Relaxed structures: Cu3Fe3SSe5

Biaxial strain was applied to Cu3Fe3SSe5 in the (0001) plane. Positive strain is tensile. Indices refer to the conventional cell of the ordered crystal (P3m1). The atoms and the rest of the lattice relaxed, so that the only stress is the imposed one.

Cu3Fe3SSe5 (P3m1), +1% biaxial strain in the (0001) plane, spin-polarized, relaxed in rev-vdW-DF2 (VASP):
{"group": "P3m1", "cell": {"a": 3.864, "c": 17.96}, "sites": [["Cu", "1b", "1/3", "2/3", 0.3853], ["Cu", "1c", "2/3", "1/3", 0.6022], ["Cu", "1c", "2/3", "1/3", 0.8775], ["Fe", "1b", "1/3", "2/3", 0.1369], ["Fe", "1b", "1/3", "2/3", 0.8006], ["Fe", "1c", "2/3", "1/3", 0.2023], ["S", "1b", "1/3", "2/3", 0.2584], ["Se", "1a", 0, 0, 0.0967], ["Se", "1a", 0, 0, 0.4252], ["Se", "1a", 0, 0, 0.5611], ["Se", "1a", 0, 0, 0.9185], ["Se", "1c", "2/3", "1/3", 0.7352]]}

Cu3Fe3SSe5 (P3m1), +2% biaxial strain in the (0001) plane, spin-polarized, relaxed in rev-vdW-DF2 (VASP):
{"group": "P3m1", "cell": {"a": 3.902, "c": 17.823}, "sites": [["Cu", "1b", "1/3", "2/3", 0.3865], ["Cu", "1c", "2/3", "1/3", 0.6013], ["Cu", "1c", "2/3", "1/3", 0.8786], ["Fe", "1b", "1/3", "2/3", 0.1362], ["Fe", "1b", "1/3", "2/3", 0.8007], ["Fe", "1c", "2/3", "1/3", 0.2017], ["S", "1b", "1/3", "2/3", 0.2582], ["Se", "1a", 0, 0, 0.0968], ["Se", "1a", 0, 0, 0.4246], ["Se", "1a", 0, 0, 0.5617], ["Se", "1a", 0, 0, 0.918], ["Se", "1c", "2/3", "1/3", 0.7357]]}

Cu3Fe3SSe5 (P3m1), +3% biaxial strain in the (0001) plane, spin-polarized, relaxed in rev-vdW-DF2 (VASP):
{"group": "P3m1", "cell": {"a": 3.94, "c": 17.688}, "sites": [["Cu", "1b", "1/3", "2/3", 0.3875], ["Cu", "1c", "2/3", "1/3", 0.6005], ["Cu", "1c", "2/3", "1/3", 0.88], ["Fe", "1b", "1/3", "2/3", 0.1353], ["Fe", "1b", "1/3", "2/3", 0.8007], ["Fe", "1c", "2/3", "1/3", 0.2009], ["S", "1b", "1/3", "2/3", 0.2579], ["Se", "1a", 0, 0, 0.0966], ["Se", "1a", 0, 0, 0.4242], ["Se", "1a", 0, 0, 0.5623], ["Se", "1a", 0, 0, 0.9177], ["Se", "1c", "2/3", "1/3", 0.7364]]}

Cu3Fe3SSe5 (P3m1), +3% biaxial strain in the (0001) plane, other dimensions held, spin-polarized, relaxed in rev-vdW-DF2 (VASP):
{"group": "P3m1", "cell": {"a": 3.94, "c": 18.131}, "sites": [["Cu", "1b", "1/3", "2/3", 0.3885], ["Cu", "1c", "2/3", "1/3", 0.5995], ["Cu", "1c", "2/3", "1/3", 0.8736], ["Fe", "1b", "1/3", "2/3", 0.1413], ["Fe", "1b", "1/3", "2/3", 0.797], ["Fe", "1c", "2/3", "1/3", 0.2051], ["S", "1b", "1/3", "2/3", 0.2612], ["Se", "1a", 0, 0, 0.1031], ["Se", "1a", 0, 0, 0.4254], ["Se", "1a", 0, 0, 0.5607], ["Se", "1a", 0, 0, 0.9119], ["Se", "1c", "2/3", "1/3", 0.7326]]}
